Trigonal NaIF2 from first principles

This crystal was derived from CsIF2 (R-3m; itself made from CsICl2 by substitution) by replacing Cs by Na.

How was it computed?
We optimised the atoms and lattice with plane-wave PBEsol in GPAW, keeping the symmetry. We then ran the hybrid PBE0 (VASP) on the result. For comparison we relaxed it with the machine-learned potential SevenNet-0.

Computing times, on virtual CPUs of a shared server
Method | k-points | One run
PBEsol (GPAW) | 6×6×6 | 33 s on 2 CPUs
PBE0 (VASP) | 3×3×3 | not given
SevenNet-0 | n/a | under 1 s on 1 CPU
One run is the wall time to compute the 4-atom cell from scratch, at fixed geometry with those k-points, plus any analysis of its bands, orbitals and charges, which differs between methods.

A machine-learned potential finds that this structure, once disturbed, distorts and gains at least 108 meV per atom. The PBE0 k-mesh misses a band edge, which was reached by a step of 0.35 eV along the PBEsol bands. Spin-orbit coupling is left out of the properties listed below, though the crystal holds I. The formation energy's elemental references include the I2 molecule. In PBEsol, the conduction edge lies off the points of symmetry and was only roughly located, which at times puts the electron mass 10% or more off.

Where are the atoms?
The crystal is trigonal (R-3m). Its primitive cell in extended XYZ format, in Å:
4
Lattice="3.0183 1.7426 2.8397 -3.0183 1.7426 2.8397 0 -3.4852 2.8397" pbc="T T T"
F 0 0 6.362
F 0 0 2.157
I 0 0 4.26
Na 0 0 0

What does the calculation predict?
Property | Method and value
Band gap (eV) | PBEsol gives 2.40, PBE0 gives 4.63
Formation energy (eV/atom) | PBEsol gives −1.709, SevenNet-0 gives −1.701
Volume per atom (Å³) | PBEsol gives 22.40, SevenNet-0 gives 22.57
Harmonic-mean electron mass (m_e) | PBEsol gives 0.726
Highest TO phonon at Γ (cm⁻¹) | PBEsol gives 482, SevenNet-0 gives 401

In PBEsol the gap is indirect; the valence edge is mainly I p and F p; the conduction edge is mainly I p and F p.

What is known of its stability?
At 0 K, PBEsol finds it unstable, with imaginary vibration at the zone centre (down to 71i cm⁻¹).